Relaxed structures: Co3Pd4Ni

The amount of Ag in Co3Pd4Ni was varied, by putting it in place of one Pd atom (site 2 of 2) in cells of 72, 32 and 8 atoms. In each cell the atoms and the lattice relaxed.

Co3Pd4Ni (P-6m2), spin-polarized, relaxed in r2SCAN (our DFT code):
{"group": "P-6m2", "cell": {"a": 2.667, "c": 17.025}, "sites": [["Co", "1f", "2/3", "1/3", 0.5], ["Co", "2h", "1/3", "2/3", 0.1116], ["Ni", "1e", "2/3", "1/3", 0], ["Pd", "2h", "1/3", "2/3", 0.3761], ["Pd", "2i", "2/3", "1/3", 0.235]]}

Co3Pd4Ni (P-6m2), spin-polarized, relaxed in OFR2 (VASP):
{"group": "P-6m2", "cell": {"a": 2.646, "c": 16.862}, "sites": [["Co", "1f", "2/3", "1/3", 0.5], ["Co", "2h", "1/3", "2/3", 0.1118], ["Ni", "1e", "2/3", "1/3", 0], ["Pd", "2h", "1/3", "2/3", 0.3766], ["Pd", "2i", "2/3", "1/3", 0.2356]]}

Co3Pd4Ni (P-6m2), spin-polarized, relaxed in HSE06 (our DFT code):
{"group": "P-6m2", "cell": {"a": 2.7, "c": 17.239}, "sites": [["Co", "1f", "2/3", "1/3", 0.5], ["Co", "2h", "1/3", "2/3", 0.1141], ["Ni", "1e", "2/3", "1/3", 0], ["Pd", "2h", "1/3", "2/3", 0.3763], ["Pd", "2i", "2/3", "1/3", 0.237]]}

Co3Pd4Ni (P-6m2), spin-polarized, relaxed in HSEsol (our DFT code):
{"group": "P-6m2", "cell": {"a": 2.666, "c": 16.992}, "sites": [["Co", "1f", "2/3", "1/3", 0.5], ["Co", "2h", "1/3", "2/3", 0.113], ["Ni", "1e", "2/3", "1/3", 0], ["Pd", "2h", "1/3", "2/3", 0.3758], ["Pd", "2i", "2/3", "1/3", 0.2364]]}

Ag substituting for Pd (site 2 of 2) in Co3Pd4Ni (P-6m2), 2.78% Ag, spin-polarized, relaxed in PBEsol (our DFT code):
{"group": "P3m1", "cell": {"a": 7.941, "c": 16.843}, "sites": [["Ag", "1a", 0, 0, 0.3733], ["Co", "1a", 0, 0, 0.1117], ["Co", "1a", 0, 0, 0.8879], ["Co", "1b", "1/3", "2/3", 0.1122], ["Co", "1b", "1/3", "2/3", 0.8878], ["Co", "1c", "2/3", "1/3", 0.1123], ["Co", "1c", "2/3", "1/3", 0.8876], ["Co", "3d", 0.1106, 0.5553, 0.5002], ["Co", "3d", 0.1122, 0.2243, 0.5013], ["Co", "3d", 0.4417, 0.2209, 0.5001], ["Co", "6e", 0.0001, 0.3335, 0.8878], ["Co", "6e", 0.3347, 0.001, 0.1119], ["Ni", "3d", 0.1113, 0.2226, 0], ["Ni", "3d", 0.1113, 0.5557, 0.9999], ["Ni", "3d", 0.4449, 0.2225, 0.9998], ["Pd", "1a", 0, 0, 0.6232], ["Pd", "1b", "1/3", "2/3", 0.377], ["Pd", "1b", "1/3", "2/3", 0.6232], ["Pd", "1c", "2/3", "1/3", 0.3777], ["Pd", "1c", "2/3", "1/3", 0.6226], ["Pd", "3d", 0.111, 0.5555, 0.2362], ["Pd", "3d", 0.1111, 0.2222, 0.7641], ["Pd", "3d", 0.1112, 0.5556, 0.764], ["Pd", "3d", 0.1117, 0.2234, 0.2346], ["Pd", "3d", 0.4444, 0.2222, 0.2364], ["Pd", "3d", 0.4445, 0.2223, 0.7639], ["Pd", "6e", 0.0001, 0.3341, 0.3769], ["Pd", "6e", 0.3335, 0, 0.6238]]}

Ag substituting for Pd (site 2 of 2) in Co3Pd4Ni (P-6m2), 2.78% Ag, spin-polarized, relaxed in r2SCAN (our DFT code):
{"group": "P3m1", "cell": {"a": 8.015, "c": 17.03}, "sites": [["Ag", "1a", 0, 0, 0.3715], ["Co", "1a", 0, 0, 0.1101], ["Co", "1a", 0, 0, 0.8891], ["Co", "1b", "1/3", "2/3", 0.1119], ["Co", "1b", "1/3", "2/3", 0.8887], ["Co", "1c", "2/3", "1/3", 0.1117], ["Co", "1c", "2/3", "1/3", 0.8876], ["Co", "3d", 0.1119, 0.5559, 0.5003], ["Co", "3d", 0.1134, 0.2267, 0.5009], ["Co", "3d", 0.4418, 0.2209, 0.5003], ["Co", "6e", 0.0002, 0.3324, 0.8885], ["Co", "6e", 0.3383, 0.0028, 0.1113], ["Ni", "3d", 0.1119, 0.2237, 0.0011], ["Ni", "3d", 0.1124, 0.5562, 0.9997], ["Ni", "3d", 0.4451, 0.2226, 0.9991], ["Pd", "1a", 0, 0, 0.6233], ["Pd", "1b", "1/3", "2/3", 0.3764], ["Pd", "1b", "1/3", "2/3", 0.6242], ["Pd", "1c", "2/3", "1/3", 0.3772], ["Pd", "1c", "2/3", "1/3", 0.6234], ["Pd", "3d", 0.111, 0.222, 0.765], ["Pd", "3d", 0.1111, 0.5556, 0.7654], ["Pd", "3d", 0.1111, 0.5556, 0.2355], ["Pd", "3d", 0.1118, 0.2237, 0.2326], ["Pd", "3d", 0.4442, 0.2221, 0.2356], ["Pd", "3d", 0.4445, 0.2222, 0.765], ["Pd", "6e", 0, 0.3334, 0.6245], ["Pd", "6e", 0.3341, 0, 0.3764]]}

Ag substituting for Pd (site 2 of 2) in Co3Pd4Ni (P-6m2), 6.25% Ag, spin-polarized, relaxed in PBEsol (our DFT code):
{"group": "P3m1", "cell": {"a": 5.297, "c": 16.865}, "sites": [["Ag", "1a", 0, 0, 0.3735], ["Co", "1a", 0, 0, 0.1114], ["Co", "1a", 0, 0, 0.8881], ["Co", "1c", "2/3", "1/3", 0.5002], ["Co", "3d", 0.0011, 0.5005, 0.8879], ["Co", "3d", 0.1687, 0.3374, 0.502], ["Co", "3d", 0.5025, 0.005, 0.1113], ["Ni", "1c", "2/3", "1/3", 0.9989], ["Ni", "3d", 0.1669, 0.3338, 0.9999], ["Pd", "1a", 0, 0, 0.6236], ["Pd", "1c", "2/3", "1/3", 0.2368], ["Pd", "1c", "2/3", "1/3", 0.7645], ["Pd", "3d", 0.0001, 0.5, 0.3771], ["Pd", "3d", 0.1666, 0.3332, 0.7642], ["Pd", "3d", 0.1675, 0.3349, 0.2344], ["Pd", "3d", 0.5002, 0.0004, 0.6242]]}

Ag substituting for Pd (site 2 of 2) in Co3Pd4Ni (P-6m2), 6.25% Ag, spin-polarized, relaxed in r2SCAN (our DFT code):
{"group": "P3m1", "cell": {"a": 5.338, "c": 17.084}, "sites": [["Ag", "1a", 0, 0, 0.3728], ["Co", "1a", 0, 0, 0.11], ["Co", "1a", 0, 0, 0.8891], ["Co", "1c", "2/3", "1/3", 0.5007], ["Co", "3d", 0.0006, 0.5003, 0.8882], ["Co", "3d", 0.1708, 0.3416, 0.5017], ["Co", "3d", 0.5017, 0.0035, 0.1112], ["Ni", "1c", "2/3", "1/3", 0.9991], ["Ni", "3d", 0.1677, 0.3354, 0], ["Pd", "1a", 0, 0, 0.6236], ["Pd", "1c", "2/3", "1/3", 0.2355], ["Pd", "1c", "2/3", "1/3", 0.7656], ["Pd", "3d", 0.1666, 0.3332, 0.7654], ["Pd", "3d", 0.1672, 0.3345, 0.2333], ["Pd", "3d", 0.5001, 0.0002, 0.3761], ["Pd", "3d", 0.5002, 0.0003, 0.6253]]}

Ag substituting for Pd (site 2 of 2) in Co3Pd4Ni (P-6m2), 25% Ag, spin-polarized, relaxed in PBEsol (our DFT code):
8
Lattice="2.6554 0 0 -1.3277 2.2996 0 0 0 17.0028" pbc="T T T"
Co 0 1.533 1.852
Pd 1.328 0.767 3.94
Ag 0 1.533 6.364
Co 1.328 0.767 8.609
Pd 0 1.533 10.657
Pd 1.328 0.767 13.016
Co 0 1.533 15.096
Ni 1.328 0.767 16.978

Ag substituting for Pd (site 2 of 2) in Co3Pd4Ni (P-6m2), 25% Ag, spin-polarized, relaxed in r2SCAN (our DFT code):
8
Lattice="2.6781 0 0 -1.3391 2.3193 0 0 0 17.2301" pbc="T T T"
Co 0 1.546 1.864
Pd 1.339 0.773 3.959
Ag 0 1.546 6.431
Co 1.339 0.773 8.725
Pd 0 1.546 10.818
Pd 1.339 0.773 13.212
Co 0 1.546 15.31
Ni 1.339 0.773 17.215

Ag substituting for Pd (site 2 of 2) in Co3Pd4Ni (P-6m2), 25% Ag, spin-polarized, relaxed in OFR2 (VASP):
8
Lattice="2.6551 0 0 -1.3276 2.2994 0 0 0 17.0673" pbc="T T T"
Co 0 1.533 1.853
Pd 1.328 0.766 3.943
Ag 0 1.533 6.381
Co 1.328 0.766 8.637
Pd 0 1.533 10.706
Pd 1.328 0.766 13.075
Co 0 1.533 15.16
Ni 1.328 0.766 17.047

Ag substituting for Pd (site 2 of 2) in Co3Pd4Ni (P-6m2), 25% Ag, spin-polarized, relaxed in HSE06 (our DFT code):
8
Lattice="2.7174 0 0 -1.3587 2.3533 0 0 0 17.4966" pbc="T T T"
Co 0 1.569 1.95
Pd 1.359 0.784 4.083
Ag 0 1.569 6.537
Co 1.359 0.784 8.852
Pd 0 1.569 10.982
Pd 1.359 0.784 13.372
Co 0 1.569 15.471
Ni 1.359 0.784 17.489

Ag substituting for Pd (site 2 of 2) in Co3Pd4Ni (P-6m2), 25% Ag, spin-polarized, relaxed in HSEsol (our DFT code):
8
Lattice="2.6804 0 0 -1.3402 2.3213 0 0 0 17.2266" pbc="T T T"
Co 0 1.548 1.904
Pd 1.34 0.774 4.011
Ag 0 1.548 6.43
Co 1.34 0.774 8.711
Pd 0 1.548 10.813
Pd 1.34 0.774 13.173
Co 0 1.548 15.258
Ni 1.34 0.774 17.22
